Relaxed structures: HfZr2GeO8

In HfZr2GeO8, every Hf atom was replaced by Si, Nb or Sn. Each began in the structure of HfZr2GeO8, and the atoms and the lattice relaxed within its symmetry.

SiZr2GeO8 (Pmm2), unstable to distortion according to a learned potential, relaxed in PBEsol (VASP):
{"group": "Pmm2", "cell": {"a": 3.202, "b": 3.558, "c": 10.912}, "sites": [["Ge", "1d", 0.5, 0.5, 0.2398], ["O", "1b", 0, 0.5, 0.092], ["O", "1b", 0, 0.5, 0.3237], ["O", "1b", 0, 0.5, 0.572], ["O", "1b", 0, 0.5, 0.8439], ["O", "1c", 0.5, 0, 0.171], ["O", "1c", 0.5, 0, 0.4397], ["O", "1c", 0.5, 0, 0.6562], ["O", "1c", 0.5, 0, 0.9029], ["Si", "1a", 0, 0, 0.5121], ["Zr", "1a", 0, 0, 0.006], ["Zr", "1d", 0.5, 0.5, 0.7407]]}
